Relaxed structures: C

The amount of P in a sheet of pure C was varied, by putting it in place of one C atom in cells of 32, 18 and 8 atoms. In each cell the atoms and the in-plane lattice relaxed.

P substituting for C in a sheet of C, 3.12% P, spin-polarized, relaxed in PBE (GPAW):
32
Lattice="9.9111 0 0 -4.9555 8.5833 0 0 0 13" pbc="T T F"
C 4.956 0.003 6.342
C 0 4.297 6.313
C 2.481 4.29 6.342
C 7.43 4.29 6.342
C 0 5.722 6.28
C -1.234 6.435 6.313
C 1.234 6.435 6.313
C 4.956 1.428 6.41
C 3.714 2.144 6.443
C 6.197 2.144 6.443
C -1.243 3.59 6.355
C 1.243 3.59 6.355
C 3.715 3.577 6.41
C 6.196 3.577 6.41
C 4.956 4.295 6.443
C -2.467 5.712 6.355
C 2.467 5.712 6.355
C -1.225 7.864 6.355
C 1.225 7.864 6.355
C 2.486 1.435 6.552
C 7.425 1.435 6.552
C -1.246 2.182 6.551
C 1.246 2.182 6.551
C 4.956 5.712 6.552
C -3.689 6.414 6.551
C 3.689 6.414 6.551
C -2.443 8.571 6.551
C 2.443 8.571 6.551
C 0 1.563 6.76
C -3.602 7.802 6.76
C 3.602 7.802 6.76
P 0 0 7.579

P substituting for C in a sheet of C, 5.56% P, spin-polarized, relaxed in PBE (GPAW):
18
Lattice="7.4872 0 0 -3.7436 6.4841 0 0 0 13" pbc="T T F"
P 7.47 0.006 5.609
C -0.018 1.569 6.414
C -2.408 5.709 6.414
C 2.373 5.709 6.414
C 2.482 1.449 6.539
C 4.97 1.449 6.539
C 3.726 3.604 6.539
C 1.235 2.192 6.578
C 3.726 2.167 6.556
C 6.217 2.192 6.578
C 2.459 4.312 6.578
C 4.993 4.312 6.578
C -1.241 6.481 6.578
C 1.206 6.481 6.578
C -1.262 3.61 6.697
C 1.227 3.61 6.697
C -0.018 4.329 6.715
C -0.018 5.765 6.697

P substituting for C in a sheet of C, 12.5% P, spin-polarized, relaxed in PBE (GPAW):
8
Lattice="5.1261 0 0 -2.5631 4.4393 0 0 0 13" pbc="T T F"
C 2.586 1.466 6.432
C 0.023 1.568 6.405
C -1.247 2.213 6.377
C 1.292 2.213 6.377
C -1.171 3.634 6.405
C 1.216 3.634 6.405
C 0.023 4.412 6.377
P -2.54 4.425 7.111
